Relaxed structures: Mg2SnSiN4

In Mg2SnSiN4, one Si atom in 4 was replaced by B, Ge or Sb. All runs used one cell of 32 atoms, in which the atoms and the lattice relaxed.

B substituting for Si in Mg2SnSiN4 (I-4), 1 in 4, spin-polarized, relaxed in PBE (VASP):
{"group": "I-4", "cell": {"a": 6.68, "c": 17.57}, "sites": [["B", "2a", 0, 0, 0], ["Mg", "4e", 0, 0, 0.2525], ["Mg", "4f", 0, 0.5, 0.0007], ["Mg", "8g", 0.2483, 0.2484, 0.8768], ["N", "8g", 0.0009, 0.2204, 0.5555], ["N", "8g", 0.0013, 0.2796, 0.8057], ["N", "8g", 0.0028, 0.8007, 0.0522], ["N", "8g", 0.0028, 0.7168, 0.3084], ["Si", "2b", 0, 0, 0.5], ["Si", "2c", 0, 0.5, 0.25], ["Si", "2d", 0, 0.5, 0.75], ["Sn", "8g", 0.2433, 0.7562, 0.8776]]}
